Relaxed structures: In4Te3

In In4Te3, one In atom in 16 (next to 6 Te) was replaced by As, Sb or Pb. All runs used one cell of 28 atoms, in which the atoms and the lattice relaxed.

In4Te3 (R-3m), relaxed in r2SCAN+rVV10 (our DFT code):
{"group": "R-3m", "cell": {"a": 4.325, "c": 38.809}, "sites": [["In", "6c", 0, 0, 0.1419], ["In", "6c", 0, 0, 0.2865], ["Te", "3a", 0, 0, 0], ["Te", "6c", 0, 0, 0.4301]]}

In4Te3 (R-3m), relaxed in LDA (CP2K):
{"group": "R-3m", "cell": {"a": 4.282, "c": 38.144}, "sites": [["In", "6c", 0, 0, 0.1424], ["In", "6c", 0, 0, 0.2863], ["Te", "3a", 0, 0, 0], ["Te", "6c", 0, 0, 0.4301]]}

As substituting for In (next to 6 Te) in In4Te3 (R-3m), 1 in 16, relaxed in r2SCAN (our DFT code):
{"group": "R3m", "cell": {"a": 8.753, "c": 38.901}, "sites": [["As", "3a", 0, 0, 0.2019], ["In", "3a", 0, 0, 0.3582], ["In", "3a", 0, 0, 0.6403], ["In", "3a", 0, 0, 0.7853], ["In", "9b", 0.0017, 0.5008, 0.6413], ["In", "9b", 0.0062, 0.5031, 0.2152], ["In", "9b", 0.1671, 0.3342, 0.6913], ["In", "9b", 0.1685, 0.337, 0.1191], ["Te", "3a", 0, 0, 0.0699], ["Te", "3a", 0, 0, 0.5005], ["Te", "3a", 0, 0, 0.9305], ["Te", "9b", 0.0013, 0.5006, 0.9314], ["Te", "9b", 0.1678, 0.3355, 0.4038], ["Te", "9b", 0.173, 0.3461, 0.8356]]}

As substituting for In (next to 6 Te) in In4Te3 (R-3m), 1 in 16, relaxed in PBEsol (our DFT code):
{"group": "R3m", "cell": {"a": 8.642, "c": 38.018}, "sites": [["As", "3a", 0, 0, 0.7908], ["In", "3a", 0, 0, 0.2117], ["In", "3a", 0, 0, 0.3614], ["In", "3a", 0, 0, 0.6414], ["In", "9b", 0.0006, 0.5003, 0.214], ["In", "9b", 0.1669, 0.3339, 0.6913], ["In", "9b", 0.1676, 0.3352, 0.9761], ["In", "9b", 0.168, 0.3359, 0.1189], ["Te", "3a", 0, 0, 0.0702], ["Te", "3a", 0, 0, 0.4995], ["Te", "3a", 0, 0, 0.9307], ["Te", "9b", 0.0035, 0.5017, 0.9291], ["Te", "9b", 0.0129, 0.5064, 0.4971], ["Te", "9b", 0.1718, 0.3437, 0.4048]]}

Sb substituting for In (next to 6 Te) in In4Te3 (R-3m), 1 in 16, relaxed in r2SCAN (our DFT code):
{"group": "R3m", "cell": {"a": 8.785, "c": 38.901}, "sites": [["In", "3a", 0, 0, 0.2155], ["In", "3a", 0, 0, 0.3581], ["In", "3a", 0, 0, 0.6424], ["In", "9b", 0.0026, 0.5013, 0.6416], ["In", "9b", 0.0032, 0.5016, 0.2139], ["In", "9b", 0.1676, 0.3352, 0.6919], ["In", "9b", 0.1679, 0.3358, 0.1192], ["Sb", "3a", 0, 0, 0.7896], ["Te", "3a", 0, 0, 0.0698], ["Te", "3a", 0, 0, 0.4993], ["Te", "3a", 0, 0, 0.9301], ["Te", "9b", 0.0039, 0.5019, 0.4986], ["Te", "9b", 0.1668, 0.3336, 0.4026], ["Te", "9b", 0.1669, 0.3339, 0.2639]]}

Sb substituting for In (next to 6 Te) in In4Te3 (R-3m), 1 in 16, relaxed in PBEsol (our DFT code):
{"group": "R3m", "cell": {"a": 8.677, "c": 38.274}, "sites": [["In", "3a", 0, 0, 0.3572], ["In", "3a", 0, 0, 0.6424], ["In", "3a", 0, 0, 0.785], ["In", "9b", 0.0017, 0.5008, 0.2141], ["In", "9b", 0.0029, 0.5015, 0.642], ["In", "9b", 0.168, 0.3361, 0.1194], ["In", "9b", 0.1681, 0.3362, 0.6913], ["Sb", "3a", 0, 0, 0.212], ["Te", "3a", 0, 0, 0.0703], ["Te", "3a", 0, 0, 0.5005], ["Te", "3a", 0, 0, 0.9297], ["Te", "9b", 0.0007, 0.5004, 0.0696], ["Te", "9b", 0.0013, 0.5007, 0.9303], ["Te", "9b", 0.168, 0.3361, 0.8342]]}

Pb substituting for In (next to 6 Te) in In4Te3 (R-3m), 1 in 16, relaxed in r2SCAN (our DFT code):
{"group": "R3m", "cell": {"a": 8.773, "c": 39.163}, "sites": [["In", "3a", 0, 0, 0.3576], ["In", "3a", 0, 0, 0.644], ["In", "3a", 0, 0, 0.7837], ["In", "9b", 0.0007, 0.5004, 0.6412], ["In", "9b", 0.1671, 0.3342, 0.5465], ["In", "9b", 0.1673, 0.3345, 0.1203], ["In", "9b", 0.168, 0.336, 0.6924], ["Pb", "3a", 0, 0, 0.2134], ["Te", "3a", 0, 0, 0.0706], ["Te", "3a", 0, 0, 0.4999], ["Te", "3a", 0, 0, 0.9298], ["Te", "9b", 0.0019, 0.501, 0.4992], ["Te", "9b", 0.0051, 0.5025, 0.0689], ["Te", "9b", 0.1703, 0.3407, 0.2652]]}

Pb substituting for In (next to 6 Te) in In4Te3 (R-3m), 1 in 16, relaxed in PBEsol (our DFT code):
{"group": "R3m", "cell": {"a": 8.659, "c": 38.581}, "sites": [["In", "3a", 0, 0, 0.2164], ["In", "3a", 0, 0, 0.3553], ["In", "3a", 0, 0, 0.643], ["In", "9b", 0.0005, 0.5003, 0.7865], ["In", "9b", 0.0016, 0.5008, 0.2134], ["In", "9b", 0.0039, 0.502, 0.6415], ["In", "9b", 0.1673, 0.3347, 0.6917], ["Pb", "3a", 0, 0, 0.7861], ["Te", "3a", 0, 0, 0.0706], ["Te", "3a", 0, 0, 0.4998], ["Te", "3a", 0, 0, 0.9292], ["Te", "9b", 0.0078, 0.5039, 0.0684], ["Te", "9b", 0.1684, 0.3369, 0.8343], ["Te", "9b", 0.1689, 0.3378, 0.2642]]}

Pb substituting for In (next to 6 Te) in In4Te3 (R-3m), 1 in 16, relaxed in r2SCAN+rVV10 (our DFT code):
{"group": "R3m", "cell": {"a": 8.703, "c": 38.826}, "sites": [["In", "3a", 0, 0, 0.2163], ["In", "3a", 0, 0, 0.3555], ["In", "3a", 0, 0, 0.6429], ["In", "9b", 0.0006, 0.5003, 0.7867], ["In", "9b", 0.0015, 0.5008, 0.2133], ["In", "9b", 0.0033, 0.5017, 0.6414], ["In", "9b", 0.1672, 0.3345, 0.6917], ["Pb", "3a", 0, 0, 0.7862], ["Te", "3a", 0, 0, 0.0705], ["Te", "3a", 0, 0, 0.4999], ["Te", "3a", 0, 0, 0.9293], ["Te", "9b", 0.0078, 0.5039, 0.0683], ["Te", "9b", 0.1681, 0.3362, 0.8343], ["Te", "9b", 0.169, 0.3381, 0.2642]]}

Pb substituting for In (next to 6 Te) in In4Te3 (R-3m), 1 in 16, relaxed in LDA (CP2K):
{"group": "R3m", "cell": {"a": 8.612, "c": 38.1}, "sites": [["In", "3a", 0, 0, 0.1446], ["In", "3a", 0, 0, 0.2838], ["In", "3a", 0, 0, 0.8568], ["In", "9b", 0.0008, 0.5004, 0.1421], ["In", "9b", 0.1669, 0.3338, 0.047], ["In", "9b", 0.1673, 0.3346, 0.6198], ["In", "9b", 0.1683, 0.3366, 0.1914], ["Pb", "3a", 0, 0, 0.7137], ["Te", "3a", 0, 0, 0.0003], ["Te", "3a", 0, 0, 0.4295], ["Te", "3a", 0, 0, 0.5706], ["Te", "9b", 0.0027, 0.5014, 0.9994], ["Te", "9b", 0.004, 0.502, 0.5692], ["Te", "9b", 0.17, 0.34, 0.7647]]}
